Relaxed structures: MgZnO2

Films of MgZnO2 with (100) faces were cut to different thicknesses. Each has the bulk's composition, and bare surfaces. The in-plane lattice was held at the bulk's, and all atoms relaxed.

MgZnO2 (Pmma), relaxed in HSE06:
{"group": "Pmma", "cell": {"a": 8.473, "b": 3.002, "c": 5.988}, "sites": [["Mg", "2d", 0, 0.5, 0.5], ["Mg", "2e", 0.25, 0, 0.7515], ["O", "2f", 0.25, 0.5, 0.5059], ["O", "2f", 0.25, 0.5, 0.9968], ["O", "4i", 0.0022, 0, 0.7449], ["Zn", "2b", 0, 0.5, 0], ["Zn", "2e", 0.25, 0, 0.2525]]}

MgZnO2 (Pmma), relaxed in PBEsol:
{"group": "Pmma", "cell": {"a": 8.478, "b": 3.006, "c": 5.981}, "sites": [["Mg", "2d", 0, 0.5, 0.5], ["Mg", "2e", 0.25, 0, 0.7533], ["O", "2f", 0.25, 0.5, 0.5067], ["O", "2f", 0.25, 0.5, 0.9985], ["O", "4i", 0.0021, 0, 0.7456], ["Zn", "2b", 0, 0.5, 0], ["Zn", "2e", 0.25, 0, 0.253]]}

MgZnO2 (Pmma), relaxed in r2SCAN+D4:
{"group": "Pmma", "cell": {"a": 8.446, "b": 2.993, "c": 5.967}, "sites": [["Mg", "2d", 0, 0.5, 0.5], ["Mg", "2e", 0.25, 0, 0.7519], ["O", "2f", 0.25, 0.5, 0.5063], ["O", "2f", 0.25, 0.5, 0.997], ["O", "4i", 0.0023, 0, 0.7448], ["Zn", "2b", 0, 0.5, 0], ["Zn", "2e", 0.25, 0, 0.2525]]}

The (100) surface of MgZnO2 (Pmma), 6.4 Å film, relaxed in HSE06:
12
Lattice="3.0018 0 0 0 5.9876 0 0 0 17.239" pbc="T T F"
Zn 0 1.51 6.527
O 1.501 3.015 6.493
Mg 0 4.5 6.534
O 1.501 5.984 6.47
Zn 1.501 0 8.619
O 0 1.529 8.647
Mg 1.501 2.994 8.619
O 0 4.458 8.592
Mg 0 1.487 10.705
O 1.501 2.972 10.746
Zn 0 4.477 10.712
O 1.501 0.004 10.769

The (100) surface of MgZnO2 (Pmma), 6.4 Å film, relaxed in PBEsol:
12
Lattice="3.0059 0 0 0 5.9812 0 0 0 17.239" pbc="T T F"
O 1.503 0.009 6.467
Zn 0 1.513 6.535
O 1.503 3.012 6.491
Mg 0 4.503 6.523
Zn 1.503 0 8.619
Mg 1.503 2.991 8.619
O 0 4.456 8.587
O 0 1.525 8.652
Mg 0 1.478 10.716
O 1.503 2.97 10.748
Zn 0 4.468 10.704
O 1.503 5.973 10.772

The (100) surface of MgZnO2 (Pmma), 6.4 Å film, relaxed in r2SCAN:
12
Lattice="3.0014 0 0 0 5.9835 0 0 0 17.239" pbc="T T F"
O 1.501 0 6.471
Zn 0 1.509 6.53
O 1.501 3.012 6.495
Mg 0 4.499 6.527
Zn 1.501 0 8.619
Mg 1.501 2.992 8.619
O 0 4.456 8.588
O 0 1.528 8.651
Mg 0 1.485 10.712
O 1.501 2.972 10.744
Zn 0 4.474 10.709
O 1.501 0 10.768

The (100) surface of MgZnO2 (Pmma), 6.4 Å film, relaxed in r2SCAN+D4:
12
Lattice="2.9932 0 0 0 5.9673 0 0 0 17.239" pbc="T T F"
O 1.497 0 6.47
Zn 0 1.505 6.53
O 1.497 3.004 6.497
Mg 0 4.487 6.526
Zn 1.497 0 8.619
Mg 1.497 2.984 8.619
O 0 4.444 8.587
O 0 1.523 8.652
Mg 0 1.481 10.713
O 1.497 2.963 10.742
Zn 0 4.462 10.709
O 1.497 0 10.769

The (100) surface of MgZnO2 (Pmma), 10.6 Å film, relaxed in HSE06:
20
Lattice="3.0018 0 0 0 5.9876 0 0 0 21.478" pbc="T T F"
Zn 0 1.515 6.53
O 1.501 3.017 6.496
Mg 0 4.498 6.537
O 1.501 5.983 6.466
Zn 1.501 0.005 8.599
O 0 1.529 8.65
Mg 1.501 2.993 8.628
O 0 4.461 8.601
O 1.501 0.017 10.739
Mg 0 1.483 10.739
O 1.501 2.962 10.739
Zn 0 4.485 10.739
O 0 1.529 12.828
Zn 1.501 0.005 12.879
Mg 1.501 2.993 12.85
O 0 4.461 12.877
Zn 0 1.515 14.948
Mg 0 4.498 14.941
O 1.501 3.017 14.982
O 1.501 5.983 15.012

The (100) surface of MgZnO2 (Pmma), 10.6 Å film, relaxed in PBEsol:
20
Lattice="3.0059 0 0 0 5.9812 0 0 0 21.478" pbc="T T F"
O 1.503 0.007 6.459
Zn 0 1.517 6.536
O 1.503 3.013 6.493
Mg 0 4.5 6.525
Zn 1.503 0.002 8.593
Mg 1.503 2.991 8.628
O 0 4.459 8.598
O 0 1.523 8.651
O 1.503 0.004 10.739
Mg 0 1.469 10.739
O 1.503 2.955 10.739
Zn 0 4.478 10.739
O 0 1.523 12.827
Zn 1.503 0.002 12.885
Mg 1.503 2.991 12.85
O 0 4.459 12.88
Zn 0 1.517 14.942
O 1.503 0.007 15.019
O 1.503 3.013 14.985
Mg 0 4.5 14.953

The (100) surface of MgZnO2 (Pmma), 10.6 Å film, relaxed in r2SCAN:
20
Lattice="3.0014 0 0 0 5.9835 0 0 0 21.478" pbc="T T F"
O 1.501 -0.001 6.467
Zn 0 1.514 6.533
O 1.501 3.014 6.499
Mg 0 4.497 6.53
Zn 1.501 0.004 8.599
Mg 1.501 2.992 8.629
O 0 4.459 8.599
O 0 1.527 8.652
O 1.501 0.013 10.739
Mg 0 1.479 10.739
O 1.501 2.959 10.739
Zn 0 4.483 10.739
O 0 1.527 12.826
Mg 1.501 2.992 12.849
Zn 1.501 0.004 12.879
O 0 4.459 12.879
Zn 0 1.514 14.945
Mg 0 4.497 14.948
O 1.501 -0.001 15.011
O 1.501 3.014 14.979

The (100) surface of MgZnO2 (Pmma), 10.6 Å film, relaxed in r2SCAN+D4:
20
Lattice="2.9932 0 0 0 5.9673 0 0 0 21.478" pbc="T T F"
Zn 0 1.509 6.539
O 1.497 3.006 6.506
Mg 0 4.485 6.535
O 1.497 5.966 6.472
Zn 1.497 0.003 8.605
Mg 1.497 2.984 8.633
O 0 4.446 8.603
O 0 1.524 8.657
O 1.497 0.014 10.739
Mg 0 1.476 10.739
O 1.497 2.951 10.739
Zn 0 4.47 10.739
O 0 1.524 12.821
Mg 1.497 2.984 12.845
Zn 1.497 0.003 12.873
O 0 4.446 12.875
Zn 0 1.509 14.939
Mg 0 4.485 14.943
O 1.497 3.006 14.972
O 1.497 5.966 15.006

The (100) surface of MgZnO2 (Pmma), 14.8 Å film, relaxed in HSE06:
28
Lattice="3.0018 0 0 0 5.9876 0 0 0 25.717" pbc="T T F"
Zn 0 1.515 6.532
O 1.501 3.016 6.497
Mg 0 4.498 6.539
O 1.501 5.983 6.468
Zn 1.501 0.004 8.6
Mg 1.501 2.992 8.628
O 0 4.46 8.603
O 0 1.529 8.651
O 1.501 0.017 10.736
Mg 0 1.485 10.741
O 1.501 2.96 10.741
Zn 0 4.48 10.742
O 0 1.527 12.838
Zn 1.501 0 12.858
Mg 1.501 2.994 12.858
O 0 4.461 12.879
Zn 0 1.507 14.975
O 1.501 3.027 14.976
Mg 0 4.503 14.976
O 1.501 5.97 14.981
O 0 1.528 17.114
Mg 1.501 2.996 17.089
O 0 4.459 17.066
Zn 1.501 5.983 17.117
O 1.501 0.005 19.249
Mg 0 1.49 19.178
O 1.501 2.971 19.22
Zn 0 4.473 19.185

The (100) surface of MgZnO2 (Pmma), 14.8 Å film, relaxed in PBEsol:
28
Lattice="3.0059 0 0 0 5.9812 0 0 0 25.717" pbc="T T F"
O 1.503 0.007 6.46
Zn 0 1.518 6.536
O 1.503 3.014 6.493
Mg 0 4.5 6.525
Zn 1.503 0.003 8.592
Mg 1.503 2.991 8.627
O 0 4.459 8.599
O 0 1.524 8.65
O 1.503 0.006 10.733
Mg 0 1.472 10.74
O 1.503 2.953 10.741
Zn 0 4.473 10.74
O 0 1.52 12.839
Zn 1.503 0 12.858
Mg 1.503 2.991 12.858
O 0 4.461 12.878
Zn 0 1.508 14.977
O 1.503 3.028 14.976
Mg 0 4.509 14.977
O 1.503 5.975 14.984
O 0 1.522 17.118
Mg 1.503 2.991 17.09
O 0 4.457 17.067
Zn 1.503 5.978 17.125
Mg 0 1.481 19.192
O 1.503 2.968 19.224
Zn 0 4.463 19.181
O 1.503 5.974 19.257

The (100) surface of MgZnO2 (Pmma), 14.8 Å film, relaxed in r2SCAN:
28
Lattice="3.0014 0 0 0 5.9835 0 0 0 25.717" pbc="T T F"
Zn 0 1.514 6.535
O 1.501 3.014 6.501
Mg 0 4.496 6.533
O 1.501 5.982 6.47
Zn 1.501 0.003 8.601
Mg 1.501 2.991 8.631
O 0 4.458 8.603
O 0 1.527 8.654
O 1.501 0.015 10.737
Mg 0 1.481 10.742
O 1.501 2.957 10.742
Zn 0 4.478 10.742
O 0 1.525 12.838
Zn 1.501 0 12.858
Mg 1.501 2.992 12.858
O 0 4.459 12.879
Zn 0 1.505 14.975
O 1.501 3.026 14.975
Mg 0 4.502 14.975
O 1.501 5.969 14.98
O 0 1.526 17.114
Mg 1.501 2.993 17.086
O 0 4.456 17.063
Zn 1.501 5.98 17.116
O 1.501 0.001 19.247
Mg 0 1.487 19.184
O 1.501 2.97 19.216
Zn 0 4.47 19.182

The (100) surface of MgZnO2 (Pmma), 14.8 Å film, relaxed in r2SCAN+D4:
28
Lattice="2.9932 0 0 0 5.9673 0 0 0 25.717" pbc="T T F"
Zn 0 1.509 6.547
O 1.497 3.006 6.513
Mg 0 4.484 6.543
O 1.497 5.966 6.48
Zn 1.497 0.003 8.612
Mg 1.497 2.983 8.64
O 0 4.445 8.611
O 0 1.523 8.664
O 1.497 0.015 10.742
Mg 0 1.478 10.747
O 1.497 2.948 10.747
Zn 0 4.465 10.748
O 0 1.522 12.837
Zn 1.497 0 12.858
Mg 1.497 2.984 12.858
O 0 4.446 12.88
Zn 0 1.502 14.969
O 1.497 3.019 14.97
Mg 0 4.49 14.97
O 1.497 5.952 14.975
O 0 1.522 17.106
Mg 1.497 2.985 17.077
O 0 4.444 17.053
Zn 1.497 5.964 17.105
O 1.497 0.002 19.237
Mg 0 1.483 19.174
O 1.497 2.962 19.204
Zn 0 4.458 19.17

The (100) surface of MgZnO2 (Pmma), 19.1 Å film, relaxed in HSE06:
36
Lattice="3.0018 0 0 0 5.9876 0 0 0 29.956" pbc="T T F"
Zn 0 1.515 6.533
O 1.501 3.017 6.498
Mg 0 4.498 6.54
O 1.501 5.983 6.469
Zn 1.501 0.005 8.601
Mg 1.501 2.992 8.629
O 0 4.46 8.604
O 0 1.529 8.652
O 1.501 0.018 10.737
Mg 0 1.486 10.743
O 1.501 2.961 10.742
Zn 0 4.481 10.743
O 0 1.527 12.84
Zn 1.501 0 12.859
Mg 1.501 2.995 12.859
O 0 4.461 12.88
Zn 0 1.512 14.978
O 1.501 3.029 14.978
Mg 0 4.5 14.978
O 1.501 5.969 14.978
Zn 1.501 0 17.097
O 0 1.527 17.116
Mg 1.501 2.995 17.097
O 0 4.461 17.076
O 1.501 0.018 19.219
Mg 0 1.486 19.213
O 1.501 2.961 19.214
Zn 0 4.481 19.213
O 0 1.529 21.304
Mg 1.501 2.992 21.327
Zn 1.501 0.005 21.355
O 0 4.46 21.352
Zn 0 1.515 23.423
Mg 0 4.498 23.416
O 1.501 3.017 23.458
O 1.501 5.983 23.487

The (100) surface of MgZnO2 (Pmma), 19.1 Å film, relaxed in PBEsol:
36
Lattice="3.0059 0 0 0 5.9812 0 0 0 29.956" pbc="T T F"
O 1.503 0.007 6.46
Zn 0 1.517 6.536
O 1.503 3.013 6.493
Mg 0 4.5 6.525
Zn 1.503 0.003 8.593
Mg 1.503 2.99 8.628
O 0 4.459 8.599
O 0 1.524 8.651
O 1.503 0.006 10.733
Mg 0 1.472 10.74
O 1.503 2.953 10.74
Zn 0 4.473 10.74
O 0 1.521 12.84
Zn 1.503 -0.001 12.857
Mg 1.503 2.991 12.858
O 0 4.46 12.878
Zn 0 1.512 14.978
O 1.503 3.03 14.978
Mg 0 4.506 14.978
O 1.503 5.973 14.978
Zn 1.503 -0.001 17.099
O 0 1.521 17.116
Mg 1.503 2.991 17.098
O 0 4.46 17.078
O 1.503 0.006 19.223
Mg 0 1.472 19.216
O 1.503 2.953 19.216
Zn 0 4.473 19.216
O 0 1.524 21.305
Mg 1.503 2.99 21.328
Zn 1.503 0.003 21.363
O 0 4.459 21.357
Zn 0 1.517 23.42
Mg 0 4.5 23.43
O 1.503 0.007 23.496
O 1.503 3.013 23.463

The (100) surface of MgZnO2 (Pmma), 19.1 Å film, relaxed in r2SCAN:
36
Lattice="3.0014 0 0 0 5.9835 0 0 0 29.956" pbc="T T F"
Zn 0 1.514 6.538
O 1.501 3.014 6.504
Mg 0 4.496 6.535
O 1.501 5.983 6.472
Zn 1.501 0.004 8.603
Mg 1.501 2.991 8.633
O 0 4.458 8.605
O 0 1.527 8.656
O 1.501 0.015 10.739
Mg 0 1.482 10.745
O 1.501 2.957 10.744
Zn 0 4.478 10.745
O 0 1.526 12.841
Zn 1.501 0 12.86
Mg 1.501 2.992 12.86
O 0 4.459 12.881
Zn 0 1.51 14.978
O 1.501 3.028 14.978
Mg 0 4.5 14.978
O 1.501 5.967 14.978
Zn 1.501 0 17.096
O 0 1.526 17.115
Mg 1.501 2.992 17.096
O 0 4.459 17.075
O 1.501 0.015 19.217
Mg 0 1.482 19.211
O 1.501 2.957 19.212
Zn 0 4.478 19.211
O 0 1.527 21.3
Mg 1.501 2.991 21.323
Zn 1.501 0.004 21.353
O 0 4.458 21.351
Zn 0 1.514 23.418
Mg 0 4.496 23.421
O 1.501 3.014 23.452
O 1.501 5.983 23.484

The (100) surface of MgZnO2 (Pmma), 19.1 Å film, relaxed in r2SCAN+D4:
36
Lattice="2.9932 0 0 0 5.9673 0 0 0 29.956" pbc="T T F"
O 1.497 3.006 6.522
O 1.497 5.966 6.489
Zn 0 1.509 6.555
Mg 0 4.484 6.551
Zn 1.497 0.003 8.62
Mg 1.497 2.983 8.649
O 0 4.445 8.62
O 0 1.524 8.672
O 1.497 0.016 10.751
Mg 0 1.478 10.756
O 1.497 2.949 10.755
Zn 0 4.466 10.756
O 0 1.523 12.846
Zn 1.497 0 12.866
Mg 1.497 2.984 12.866
O 0 4.445 12.887
Zn 0 1.507 14.978
O 1.497 3.021 14.978
Mg 0 4.488 14.978
O 1.497 5.95 14.978
Zn 1.497 0 17.09
O 0 1.523 17.11
Mg 1.497 2.984 17.09
O 0 4.445 17.069
O 1.497 0.016 19.205
Mg 0 1.478 19.2
O 1.497 2.949 19.201
Zn 0 4.466 19.2
Zn 1.497 0.003 21.336
O 0 1.524 21.284
Mg 1.497 2.983 21.307
O 0 4.445 21.336
Zn 0 1.509 23.401
O 1.497 3.006 23.434
Mg 0 4.484 23.405
O 1.497 5.966 23.467
